Relaxed structures: PtSeTe

One point defect at a time was put into PtSeTe: Se vacancy; Te-on-Se antisite; Te interstitial. The perfect cell has 24 atoms. Its lattice was held, and the atoms relaxed.

A neutral Se vacancy in PtSeTe (P-3m1), 24-atom cell, relaxed in r2SCAN+D3(BJ) (VASP):
{"group": "P3m1", "cell": {"a": 7.8, "c": 10.392}, "sites": [["Pt", "1c", "2/3", "1/3", 0.2302], ["Pt", "1c", "2/3", "1/3", 0.7664], ["Pt", "3d", 0.1664, 0.3329, 0.7646], ["Pt", "3d", 0.1745, 0.3491, 0.2389], ["Se", "1b", "1/3", "2/3", 0.8868], ["Se", "3d", 0.0066, 0.5033, 0.1131], ["Se", "3d", 0.3308, 0.1654, 0.8876], ["Te", "1a", 0, 0, 0.632], ["Te", "1b", "1/3", "2/3", 0.3901], ["Te", "3d", 0.001, 0.5005, 0.6334], ["Te", "3d", 0.3286, 0.1643, 0.3576]]}

A neutral Se vacancy in PtSeTe (P-3m1), 24-atom cell, relaxed in rev-vdW-DF2 (VASP):
{"group": "P3m1", "cell": {"a": 7.882, "c": 10.189}, "sites": [["Pt", "1c", "2/3", "1/3", 0.2303], ["Pt", "1c", "2/3", "1/3", 0.7667], ["Pt", "3d", 0.1664, 0.3327, 0.7653], ["Pt", "3d", 0.1734, 0.3468, 0.2375], ["Se", "1b", "1/3", "2/3", 0.8901], ["Se", "3d", 0.0058, 0.5029, 0.1098], ["Se", "3d", 0.3312, 0.1656, 0.8908], ["Te", "1a", 0, 0, 0.6294], ["Te", "1b", "1/3", "2/3", 0.3895], ["Te", "3d", 0.0011, 0.5006, 0.631], ["Te", "3d", 0.3283, 0.1642, 0.3605]]}

A neutral Te-on-Se antisite in PtSeTe (P-3m1), 24-atom cell, relaxed in r2SCAN+D3(BJ) (VASP):
{"group": "P3m1", "cell": {"a": 7.8, "c": 10.392}, "sites": [["Pt", "1c", "2/3", "1/3", 0.2353], ["Pt", "1c", "2/3", "1/3", 0.764], ["Pt", "3d", 0.1668, 0.3336, 0.7641], ["Pt", "3d", 0.1688, 0.3377, 0.2374], ["Se", "1b", "1/3", "2/3", 0.8868], ["Se", "3d", 0.0021, 0.501, 0.1146], ["Se", "3d", 0.334, 0.167, 0.8858], ["Te", "1a", 0, 0, 0.1006], ["Te", "1a", 0, 0, 0.6317], ["Te", "1b", "1/3", "2/3", 0.3783], ["Te", "3d", 0.0001, 0.5, 0.6321], ["Te", "3d", 0.3333, 0.1666, 0.3671]]}

A neutral Te-on-Se antisite in PtSeTe (P-3m1), 24-atom cell, relaxed in rev-vdW-DF2 (VASP):
{"group": "P3m1", "cell": {"a": 7.882, "c": 10.189}, "sites": [["Pt", "1a", 0, 0, 0.2351], ["Pt", "1a", 0, 0, 0.7636], ["Pt", "3d", 0.5002, 0.0003, 0.7642], ["Pt", "3d", 0.5022, 0.0044, 0.2376], ["Se", "1c", "2/3", "1/3", 0.8898], ["Se", "3d", 0.166, 0.3319, 0.8882], ["Se", "3d", 0.3352, 0.1676, 0.1117], ["Te", "1b", "1/3", "2/3", 0.0987], ["Te", "1b", "1/3", "2/3", 0.6287], ["Te", "1c", "2/3", "1/3", 0.3806], ["Te", "3d", 0.1665, 0.3331, 0.3705], ["Te", "3d", 0.3336, 0.1668, 0.629]]}

A neutral Te interstitial in PtSeTe (P-3m1), 24-atom cell, relaxed in r2SCAN+D3(BJ) (VASP):
25
Lattice="7.7996 0 0 -3.8998 6.7546 0 0 0 10.3919" pbc="T T T"
Se 4.503 0.348 0.551
Te 6.579 1.547 1.038
Se 1.903 1.119 1.44
Se -0.029 4.466 1.44
Se 3.924 4.517 1.397
Pt -1.936 3.405 2.719
Pt 1.963 3.385 2.668
Pt -3.869 6.753 2.719
Pt -0.171 6.656 2.777
Te 3.919 2.225 3.991
Te 1.937 5.659 3.991
Te 0.035 2.272 4.096
Te -2.023 5.587 4.22
Te 2.003 1.132 6.418
Te 0.032 4.546 6.418
Te 3.975 4.547 6.437
Te 5.907 1.159 6.452
Pt 2.021 3.418 7.667
Pt 0.073 0.033 7.794
Pt 3.954 0.031 7.775
Pt -1.885 3.424 7.794
Se 0.154 2.341 8.972
Se 3.913 2.372 8.988
Se 2.061 5.58 8.988
Se -1.894 5.661 9.084

A neutral Te interstitial in PtSeTe (P-3m1), 24-atom cell, relaxed in rev-vdW-DF2 (VASP):
25
Lattice="7.8825 0 0 -3.9412 6.8264 0 0 0 10.1889" pbc="T T T"
Se 4.465 0.302 0.463
Te 6.597 1.533 0.958
Se 1.915 1.146 1.343
Se -0.02 4.499 1.343
Se 3.964 4.564 1.281
Pt -1.963 3.441 2.612
Pt 1.987 3.423 2.565
Pt -3.913 6.819 2.612
Pt -0.176 6.725 2.724
Te 3.961 2.262 3.912
Te 1.968 5.713 3.912
Te 0.038 2.297 4.007
Te -2.061 5.637 4.125
Te 2.028 1.152 6.307
Te 5.982 1.178 6.339
Te 0.041 4.594 6.307
Te 4.025 4.599 6.327
Pt 2.056 3.462 7.569
Pt 0.086 0.041 7.698
Pt 4.005 0.037 7.664
Pt -1.892 3.467 7.698
Se 0.18 2.379 8.869
Se 3.969 2.43 8.881
Se 2.118 5.636 8.881
Se -1.917 5.72 8.98
